Relaxed structures: NaLiNbO2

Hydrostatic pressure was applied to NaLiNbO2. The atoms and the lattice relaxed at each pressure.

NaLiNbO2 (P3m1), at 2.5 GPa, relaxed in PBE (VASP):
{"group": "P3m1", "cell": {"a": 2.916, "c": 8.428}, "sites": [["Li", "1b", "1/3", "2/3", 0.7984], ["Na", "1a", 0, 0, 0.1615], ["Nb", "1c", "2/3", "1/3", 0.5104], ["O", "1a", 0, 0, 0.6826], ["O", "1b", "1/3", "2/3", 0.3471]]}

NaLiNbO2 (started in P3m1), at 5 GPa, relaxed in PBE (VASP):
{"group": "Cm", "cell": {"a": 5.018, "b": 2.897, "c": 8.265, "beta": 90.01}, "sites": [["Li", "2a", 0.1668, 0.5, 0.8031], ["Na", "2a", 0.3332, 0, 0.1563], ["Nb", "2a", 0, 0, 0.5106], ["O", "2a", 0.1666, 0.5, 0.3438], ["O", "2a", 0.3334, 0, 0.6862]]}

NaLiNbO2 (started in P3m1), at 7.5 GPa, relaxed in PBE (VASP):
{"group": "Cm", "cell": {"a": 4.988, "b": 2.88, "c": 8.129, "beta": 90.0}, "sites": [["Li", "2a", 0.3333, 0, 0.1934], ["Na", "2a", 0.1668, 0.5, 0.8478], ["Nb", "2a", 0.5, 0.5, 0.4892], ["O", "2a", 0.1666, 0.5, 0.3106], ["O", "2a", 0.3333, 0, 0.659]]}

NaLiNbO2 (started in P3m1), at 10 GPa, relaxed in PBE (VASP):
{"group": "Cm", "cell": {"a": 4.962, "b": 2.865, "c": 8.002, "beta": 90.02}, "sites": [["Li", "2a", 0.1665, 0.5, 0.1903], ["Na", "2a", 0.3336, 0, 0.8518], ["Nb", "2a", 0.5, 0.5, 0.489], ["O", "2a", 0.1667, 0.5, 0.6616], ["O", "2a", 0.3332, 0, 0.3074]]}
